Relaxed structures: In2Al4P5As

The amount of Sn in In2Al4P5As was varied, by putting it in place of one In atom (site 1 of 2) in cells of 48 and 24 atoms. In each cell the atoms and the lattice relaxed.

In2Al4P5As (P3m1), relaxed in r2SCAN (our DFT code):
{"group": "P3m1", "cell": {"a": 3.985, "c": 19.71}, "sites": [["Al", "1b", "1/3", "2/3", 0.3294], ["Al", "1b", "1/3", "2/3", 0.6661], ["Al", "1c", "2/3", "1/3", 0.1707], ["Al", "1c", "2/3", "1/3", 0.8337], ["As", "1b", "1/3", "2/3", 0.7912], ["In", "1b", "1/3", "2/3", 0.0033], ["In", "1c", "2/3", "1/3", 0.499], ["P", "1b", "1/3", "2/3", 0.1331], ["P", "1b", "1/3", "2/3", 0.4494], ["P", "1c", "2/3", "1/3", 0.2916], ["P", "1c", "2/3", "1/3", 0.6289], ["P", "1c", "2/3", "1/3", 0.9537]]}

In2Al4P5As (P3m1), relaxed in PBEsol (GPAW):
{"group": "P3m1", "cell": {"a": 3.978, "c": 19.645}, "sites": [["Al", "1b", "1/3", "2/3", 0.3293], ["Al", "1b", "1/3", "2/3", 0.6655], ["Al", "1c", "2/3", "1/3", 0.1705], ["Al", "1c", "2/3", "1/3", 0.8341], ["As", "1b", "1/3", "2/3", 0.7911], ["In", "1b", "1/3", "2/3", 0.0035], ["In", "1c", "2/3", "1/3", 0.4988], ["P", "1b", "1/3", "2/3", 0.133], ["P", "1b", "1/3", "2/3", 0.4498], ["P", "1c", "2/3", "1/3", 0.2917], ["P", "1c", "2/3", "1/3", 0.6284], ["P", "1c", "2/3", "1/3", 0.9544]]}

In2Al4P5As (P3m1), relaxed in LDA (our DFT code):
{"group": "P3m1", "cell": {"a": 3.945, "c": 19.495}, "sites": [["Al", "1b", "1/3", "2/3", 0.3293], ["Al", "1b", "1/3", "2/3", 0.6658], ["Al", "1c", "2/3", "1/3", 0.1704], ["Al", "1c", "2/3", "1/3", 0.8338], ["As", "1b", "1/3", "2/3", 0.7911], ["In", "1b", "1/3", "2/3", 0.0035], ["In", "1c", "2/3", "1/3", 0.4991], ["P", "1b", "1/3", "2/3", 0.1329], ["P", "1b", "1/3", "2/3", 0.4498], ["P", "1c", "2/3", "1/3", 0.2917], ["P", "1c", "2/3", "1/3", 0.6286], ["P", "1c", "2/3", "1/3", 0.9542]]}

In2Al4P5As (P3m1), relaxed in BEEF-vdW (VASP):
{"group": "P3m1", "cell": {"a": 4.016, "c": 19.89}, "sites": [["Al", "1b", "1/3", "2/3", 0.329], ["Al", "1b", "1/3", "2/3", 0.6658], ["Al", "1c", "2/3", "1/3", 0.1711], ["Al", "1c", "2/3", "1/3", 0.8342], ["As", "1b", "1/3", "2/3", 0.7911], ["In", "1b", "1/3", "2/3", 0.0037], ["In", "1c", "2/3", "1/3", 0.4986], ["P", "1b", "1/3", "2/3", 0.1338], ["P", "1b", "1/3", "2/3", 0.4486], ["P", "1c", "2/3", "1/3", 0.2916], ["P", "1c", "2/3", "1/3", 0.6289], ["P", "1c", "2/3", "1/3", 0.9536]]}

In2Al4P5As (P3m1), relaxed in r2SCAN+rVV10 (our DFT code):
{"group": "P3m1", "cell": {"a": 3.974, "c": 19.671}, "sites": [["Al", "1b", "1/3", "2/3", 0.3294], ["Al", "1b", "1/3", "2/3", 0.6661], ["Al", "1c", "2/3", "1/3", 0.1706], ["Al", "1c", "2/3", "1/3", 0.8337], ["As", "1b", "1/3", "2/3", 0.7911], ["In", "1b", "1/3", "2/3", 0.0033], ["In", "1c", "2/3", "1/3", 0.4991], ["P", "1b", "1/3", "2/3", 0.133], ["P", "1b", "1/3", "2/3", 0.4494], ["P", "1c", "2/3", "1/3", 0.2916], ["P", "1c", "2/3", "1/3", 0.6288], ["P", "1c", "2/3", "1/3", 0.9537]]}

In2Al4P5As (P3m1), relaxed in HSE06 (our DFT code):
{"group": "P3m1", "cell": {"a": 3.987, "c": 19.674}, "sites": [["Al", "1b", "1/3", "2/3", 0.3293], ["Al", "1b", "1/3", "2/3", 0.6659], ["Al", "1c", "2/3", "1/3", 0.1707], ["Al", "1c", "2/3", "1/3", 0.8338], ["As", "1b", "1/3", "2/3", 0.7913], ["In", "1b", "1/3", "2/3", 0.0032], ["In", "1c", "2/3", "1/3", 0.4987], ["P", "1b", "1/3", "2/3", 0.1331], ["P", "1b", "1/3", "2/3", 0.4496], ["P", "1c", "2/3", "1/3", 0.2917], ["P", "1c", "2/3", "1/3", 0.6287], ["P", "1c", "2/3", "1/3", 0.9541]]}

In2Al4P5As (P3m1), relaxed in LC-ωPBE (our DFT code):
{"group": "P3m1", "cell": {"a": 3.939, "c": 19.482}, "sites": [["Al", "1b", "1/3", "2/3", 0.3297], ["Al", "1b", "1/3", "2/3", 0.666], ["Al", "1c", "2/3", "1/3", 0.1703], ["Al", "1c", "2/3", "1/3", 0.834], ["As", "1b", "1/3", "2/3", 0.7912], ["In", "1b", "1/3", "2/3", 0.003], ["In", "1c", "2/3", "1/3", 0.4989], ["P", "1b", "1/3", "2/3", 0.1322], ["P", "1b", "1/3", "2/3", 0.4504], ["P", "1c", "2/3", "1/3", 0.2917], ["P", "1c", "2/3", "1/3", 0.6281], ["P", "1c", "2/3", "1/3", 0.9545]]}

Sn substituting for In (site 1 of 2) in In2Al4P5As (P3m1), 12.5% Sn, spin-polarized, relaxed in r2SCAN (our DFT code):
{"group": "P3m1", "cell": {"a": 7.968, "c": 19.783}, "sites": [["Al", "1a", 0, 0, 0.3286], ["Al", "1a", 0, 0, 0.666], ["Al", "1c", "2/3", "1/3", 0.1717], ["Al", "1c", "2/3", "1/3", 0.8327], ["Al", "3d", 0.0003, 0.5001, 0.3303], ["Al", "3d", 0.1671, 0.3342, 0.1725], ["Al", "3d", 0.1678, 0.3356, 0.832], ["Al", "3d", 0.5003, 0.0006, 0.6653], ["As", "1a", 0, 0, 0.7911], ["As", "3d", 0.5006, 0.0011, 0.7901], ["In", "1c", "2/3", "1/3", 0.4989], ["In", "3d", 0.1663, 0.3326, 0.4989], ["In", "3d", 0.5009, 0.0018, 0.0042], ["P", "1a", 0, 0, 0.1381], ["P", "1a", 0, 0, 0.4487], ["P", "1c", "2/3", "1/3", 0.2921], ["P", "1c", "2/3", "1/3", 0.6284], ["P", "1c", "2/3", "1/3", 0.9529], ["P", "3d", 0, 0.5, 0.4496], ["P", "3d", 0.0001, 0.5, 0.1335], ["P", "3d", 0.1666, 0.3331, 0.6286], ["P", "3d", 0.1673, 0.3345, 0.2925], ["P", "3d", 0.1693, 0.3386, 0.9517], ["Sn", "1a", 0, 0, 0.0026]]}

Sn substituting for In (site 1 of 2) in In2Al4P5As (P3m1), 12.5% Sn, spin-polarized, relaxed in PBEsol (GPAW):
{"group": "P3m1", "cell": {"a": 7.956, "c": 19.695}, "sites": [["Al", "1a", 0, 0, 0.3287], ["Al", "1a", 0, 0, 0.6656], ["Al", "1c", "2/3", "1/3", 0.1719], ["Al", "1c", "2/3", "1/3", 0.833], ["Al", "3d", 0.0002, 0.5001, 0.33], ["Al", "3d", 0.1672, 0.3344, 0.1719], ["Al", "3d", 0.1677, 0.3354, 0.8324], ["Al", "3d", 0.5003, 0.0005, 0.6648], ["As", "1a", 0, 0, 0.7914], ["As", "3d", 0.5005, 0.001, 0.7902], ["In", "1c", "2/3", "1/3", 0.4986], ["In", "3d", 0.1663, 0.3326, 0.4988], ["In", "3d", 0.5014, 0.0028, 0.0048], ["P", "1a", 0, 0, 0.1358], ["P", "1a", 0, 0, 0.4491], ["P", "1c", "2/3", "1/3", 0.2924], ["P", "1c", "2/3", "1/3", 0.628], ["P", "1c", "2/3", "1/3", 0.9535], ["P", "3d", 0.0002, 0.5001, 0.4499], ["P", "3d", 0.1665, 0.333, 0.6283], ["P", "3d", 0.167, 0.3339, 0.2923], ["P", "3d", 0.1696, 0.3392, 0.9529], ["P", "3d", 0.5001, 0.0003, 0.1337], ["Sn", "1a", 0, 0, 0.0022]]}

Sn substituting for In (site 1 of 2) in In2Al4P5As (P3m1), 12.5% Sn, spin-polarized, relaxed in LDA (our DFT code):
{"group": "P3m1", "cell": {"a": 7.891, "c": 19.542}, "sites": [["Al", "1a", 0, 0, 0.3287], ["Al", "1a", 0, 0, 0.6658], ["Al", "1c", "2/3", "1/3", 0.1719], ["Al", "1c", "2/3", "1/3", 0.8327], ["Al", "3d", 0.0003, 0.5001, 0.33], ["Al", "3d", 0.1672, 0.3345, 0.1718], ["Al", "3d", 0.1677, 0.3354, 0.8322], ["Al", "3d", 0.5003, 0.0005, 0.665], ["As", "1a", 0, 0, 0.7914], ["As", "3d", 0.5005, 0.001, 0.7902], ["In", "1c", "2/3", "1/3", 0.4988], ["In", "3d", 0.1663, 0.3327, 0.499], ["In", "3d", 0.5015, 0.0029, 0.0048], ["P", "1a", 0, 0, 0.1357], ["P", "1a", 0, 0, 0.4491], ["P", "1c", "2/3", "1/3", 0.2924], ["P", "1c", "2/3", "1/3", 0.6283], ["P", "1c", "2/3", "1/3", 0.9532], ["P", "3d", 0.0002, 0.5001, 0.4499], ["P", "3d", 0.1665, 0.3331, 0.6285], ["P", "3d", 0.1669, 0.3339, 0.2922], ["P", "3d", 0.1697, 0.3395, 0.9527], ["P", "3d", 0.5001, 0.0003, 0.1337], ["Sn", "1a", 0, 0, 0.0021]]}

Sn substituting for In (site 1 of 2) in In2Al4P5As (P3m1), 12.5% Sn, spin-polarized, relaxed in BEEF-vdW (VASP):
{"group": "P3m1", "cell": {"a": 8.029, "c": 19.975}, "sites": [["Al", "1a", 0, 0, 0.3281], ["Al", "1a", 0, 0, 0.6657], ["Al", "1c", "2/3", "1/3", 0.172], ["Al", "1c", "2/3", "1/3", 0.8333], ["Al", "3d", 0.0001, 0.5001, 0.3302], ["Al", "3d", 0.1672, 0.3344, 0.1731], ["Al", "3d", 0.1678, 0.3357, 0.8323], ["Al", "3d", 0.5003, 0.0006, 0.6649], ["As", "1a", 0, 0, 0.7909], ["As", "3d", 0.5006, 0.0013, 0.7898], ["In", "1c", "2/3", "1/3", 0.4987], ["In", "3d", 0.1662, 0.3324, 0.4985], ["In", "3d", 0.5007, 0.0014, 0.0044], ["P", "1a", 0, 0, 0.14], ["P", "1a", 0, 0, 0.4477], ["P", "1c", "2/3", "1/3", 0.292], ["P", "1c", "2/3", "1/3", 0.6284], ["P", "1c", "2/3", "1/3", 0.953], ["P", "3d", 0.0003, 0.5001, 0.1343], ["P", "3d", 0.1666, 0.3331, 0.6285], ["P", "3d", 0.1674, 0.3349, 0.2926], ["P", "3d", 0.1692, 0.3383, 0.9514], ["P", "3d", 0.5, 0.0001, 0.4489], ["Sn", "1a", 0, 0, 0.0035]]}

Sn substituting for In (site 1 of 2) in In2Al4P5As (P3m1), 12.5% Sn, spin-polarized, relaxed in r2SCAN+rVV10 (our DFT code):
{"group": "P3m1", "cell": {"a": 7.946, "c": 19.738}, "sites": [["Al", "1a", 0, 0, 0.3286], ["Al", "1a", 0, 0, 0.666], ["Al", "1c", "2/3", "1/3", 0.1717], ["Al", "1c", "2/3", "1/3", 0.8327], ["Al", "3d", 0.0003, 0.5001, 0.3303], ["Al", "3d", 0.1671, 0.3343, 0.1724], ["Al", "3d", 0.1678, 0.3356, 0.832], ["Al", "3d", 0.5003, 0.0006, 0.6653], ["As", "1a", 0, 0, 0.7911], ["As", "3d", 0.5006, 0.0011, 0.7901], ["In", "1c", "2/3", "1/3", 0.499], ["In", "3d", 0.1663, 0.3326, 0.499], ["In", "3d", 0.501, 0.002, 0.0043], ["P", "1a", 0, 0, 0.1376], ["P", "1a", 0, 0, 0.4487], ["P", "1c", "2/3", "1/3", 0.2921], ["P", "1c", "2/3", "1/3", 0.6284], ["P", "1c", "2/3", "1/3", 0.9529], ["P", "3d", 0, 0.5, 0.1335], ["P", "3d", 0.0001, 0.5, 0.4497], ["P", "3d", 0.1666, 0.3331, 0.6286], ["P", "3d", 0.1672, 0.3345, 0.2924], ["P", "3d", 0.1693, 0.3386, 0.9518], ["Sn", "1a", 0, 0, 0.0026]]}

Sn substituting for In (site 1 of 2) in In2Al4P5As (P3m1), 25% Sn, spin-polarized, relaxed in r2SCAN (our DFT code):
24
Lattice="3.9808 0 0 -1.9904 3.4475 0 0 0 39.8563" pbc="T T T"
Sn 0 2.298 0.063
P 0 2.298 2.862
Al 1.99 1.149 3.593
P 1.99 1.149 5.971
Al 0 2.298 6.705
P 0 2.298 9.073
In 1.99 1.149 10.052
P 1.99 1.149 12.616
Al 0 2.298 13.349
As 0 2.298 15.815
Al 1.99 1.149 16.652
P 1.99 1.149 19.017
In 0 2.298 19.994
P 0 2.298 22.556
Al 1.99 1.149 23.295
P 1.99 1.149 25.681
Al 0 2.298 26.422
P 0 2.298 28.79
In 1.99 1.149 29.767
P 1.99 1.149 32.333
Al 0 2.298 33.064
As 0 2.298 35.539
Al 1.99 1.149 36.362
P 1.99 1.149 38.739

Sn substituting for In (site 1 of 2) in In2Al4P5As (P3m1), 25% Sn, spin-polarized, relaxed in PBEsol (GPAW):
24
Lattice="3.9753 0 0 -1.9877 3.4427 0 0 0 39.6515" pbc="T T T"
Sn 0 2.295 0.085
P 0 2.295 2.814
Al 1.988 1.148 3.549
P 1.988 1.148 5.92
Al 0 2.295 6.647
P 0 2.295 9.013
In 1.988 1.148 9.982
P 1.988 1.148 12.528
Al 0 2.295 13.257
As 0 2.295 15.724
Al 1.988 1.148 16.567
P 1.988 1.148 18.931
In 0 2.295 19.895
P 0 2.295 22.44
Al 1.988 1.148 23.175
P 1.988 1.148 25.558
Al 0 2.295 26.293
P 0 2.295 28.661
In 1.988 1.148 29.624
P 1.988 1.148 32.175
Al 0 2.295 32.901
As 0 2.295 35.378
Al 1.988 1.148 36.204
P 1.988 1.148 38.583

Sn substituting for In (site 1 of 2) in In2Al4P5As (P3m1), 25% Sn, spin-polarized, relaxed in LDA (our DFT code):
24
Lattice="3.9429 0 0 -1.9714 3.4146 0 0 0 39.3495" pbc="T T T"
Sn 0 2.276 0.083
P 0 2.276 2.794
Al 1.971 1.138 3.521
P 1.971 1.138 5.874
Al 0 2.276 6.598
P 0 2.276 8.945
In 1.971 1.138 9.911
P 1.971 1.138 12.438
Al 0 2.276 13.161
As 0 2.276 15.604
Al 1.971 1.138 16.436
P 1.971 1.138 18.782
In 0 2.276 19.743
P 0 2.276 22.268
Al 1.971 1.138 22.997
P 1.971 1.138 25.362
Al 0 2.276 26.093
P 0 2.276 28.442
In 1.971 1.138 29.403
P 1.971 1.138 31.934
Al 0 2.276 32.654
As 0 2.276 35.108
Al 1.971 1.138 35.922
P 1.971 1.138 38.282

Sn substituting for In (site 1 of 2) in In2Al4P5As (P3m1), 25% Sn, spin-polarized, relaxed in r2SCAN+rVV10 (our DFT code):
24
Lattice="3.9702 0 0 -1.9851 3.4383 0 0 0 39.7582" pbc="T T T"
Sn 0 2.292 0.069
P 0 2.292 2.846
Al 1.985 1.146 3.577
P 1.985 1.146 5.951
Al 0 2.292 6.684
P 0 2.292 9.046
In 1.985 1.146 10.027
P 1.985 1.146 12.581
Al 0 2.292 13.313
As 0 2.292 15.773
Al 1.985 1.146 16.61
P 1.985 1.146 18.97
In 0 2.292 19.946
P 0 2.292 22.499
Al 1.985 1.146 23.238
P 1.985 1.146 25.619
Al 0 2.292 26.36
P 0 2.292 28.722
In 1.985 1.146 29.7
P 1.985 1.146 32.257
Al 0 2.292 32.986
As 0 2.292 35.456
Al 1.985 1.146 36.278
P 1.985 1.146 38.651

Sn substituting for In (site 1 of 2) in In2Al4P5As (P3m1), 25% Sn, spin-polarized, relaxed in HSE06 (VASP):
24
Lattice="3.9779 0 0 -1.989 3.445 0 0 0 39.7302" pbc="T T T"
Sn 0 2.297 0.064
P 0 2.297 2.83
Al 1.989 1.148 3.565
P 1.989 1.148 5.938
Al 0 2.297 6.668
P 0 2.297 9.035
In 1.989 1.148 10.005
P 1.989 1.148 12.564
Al 0 2.297 13.295
As 0 2.297 15.761
Al 1.989 1.148 16.598
P 1.989 1.148 18.962
In 0 2.297 19.93
P 0 2.297 22.486
Al 1.989 1.148 23.225
P 1.989 1.148 25.606
Al 0 2.297 26.344
P 0 2.297 28.711
In 1.989 1.148 29.679
P 1.989 1.148 32.24
Al 0 2.297 32.97
As 0 2.297 35.444
Al 1.989 1.148 36.265
P 1.989 1.148 38.644
